Relaxed structures: TaP

In TaP, a fraction x of the Ta atoms was replaced by Nb. Every composition used one cell of 8 atoms with 4 of these sites, and the atoms and the lattice relaxed.

TaP (P21/m), relaxed in r2SCAN (VASP) (doubtful: the differences between the cells may be largely numerical noise or rounding):
{"group": "P2_1/m", "cell": {"a": 3.199, "b": 4.347, "c": 4.746, "beta": 109.68}, "sites": [["P", "2e", 0.3987, 0.75, 0.7966], ["Ta", "2e", 0.1138, 0.75, 0.2273]]}

TaP (P21/m), relaxed in PBEsol (GPAW):
{"group": "P2_1/m", "cell": {"a": 3.148, "b": 4.293, "c": 4.694, "beta": 109.59}, "sites": [["P", "2e", 0.4071, 0.25, 0.8135], ["Ta", "2e", 0.1276, 0.25, 0.2545]]}

Ta3NbP4 (Cm), relaxed in PBEsol (GPAW):
{"group": "Cm", "cell": {"a": 6.302, "b": 8.573, "c": 4.695, "beta": 109.61}, "sites": [["Nb", "2a", 0.4391, 0.5, 0.2551], ["P", "2a", 0.0786, 0, 0.8144], ["P", "2a", 0.079, 0.5, 0.8145], ["P", "4b", 0.1713, 0.25, 0.1858], ["Ta", "2a", 0.4387, 0, 0.2549], ["Ta", "4b", 0.311, 0.2501, 0.7448]]}

TaNbP2 (Pm), relaxed in r2SCAN (VASP):
{"group": "Pm", "cell": {"a": 3.196, "b": 4.331, "c": 4.729, "beta": 109.74}, "sites": [["Nb", "1b", 0.8801, 0.5, 0.7602], ["P", "1a", 0.4029, 0, 0.8053], ["P", "1b", 0.5969, 0.5, 0.1943], ["Ta", "1a", 0.1201, 0, 0.2402]]}

TaNbP2 (Pm), relaxed in PBEsol (GPAW):
{"group": "Pm", "cell": {"a": 3.153, "b": 4.281, "c": 4.695, "beta": 109.61}, "sites": [["Nb", "1a", 0.8726, 0, 0.7447], ["P", "1a", 0.5925, 0, 0.1848], ["P", "1b", 0.4073, 0.5, 0.8148], ["Ta", "1b", 0.1276, 0.5, 0.2557]]}

TaNb3P4 (Cm), relaxed in r2SCAN (VASP):
{"group": "Cm", "cell": {"a": 6.397, "b": 8.654, "c": 4.729, "beta": 109.75}, "sites": [["Nb", "2a", 0.0644, 0, 0.7572], ["Nb", "4b", 0.1857, 0.25, 0.242], ["P", "2a", 0.4222, 0.5, 0.1914], ["P", "2a", 0.4233, 0, 0.1941], ["P", "4b", 0.3274, 0.2495, 0.8074], ["Ta", "2a", 0.0641, 0.5, 0.7585]]}

TaNb3P4 (Cm), relaxed in PBEsol (GPAW):
{"group": "Cm", "cell": {"a": 6.312, "b": 8.55, "c": 4.696, "beta": 109.64}, "sites": [["Nb", "2a", 0.0607, 0, 0.7436], ["Nb", "4b", 0.1891, 0.2499, 0.2561], ["P", "2a", 0.4207, 0, 0.1842], ["P", "2a", 0.421, 0.5, 0.184], ["P", "4b", 0.3292, 0.25, 0.8161], ["Ta", "2a", 0.061, 0.5, 0.7438]]}

NbP (P21/m), relaxed in r2SCAN (VASP):
{"group": "P2_1/m", "cell": {"a": 3.201, "b": 4.323, "c": 4.732, "beta": 109.76}, "sites": [["Nb", "2e", 0.1219, 0.25, 0.2434], ["P", "2e", 0.4048, 0.25, 0.8086]]}

NbP (P21/m), relaxed in PBEsol (GPAW):
{"group": "P2_1/m", "cell": {"a": 3.158, "b": 4.27, "c": 4.696, "beta": 109.65}, "sites": [["Nb", "2e", 0.1281, 0.75, 0.2564], ["P", "2e", 0.4081, 0.75, 0.8167]]}
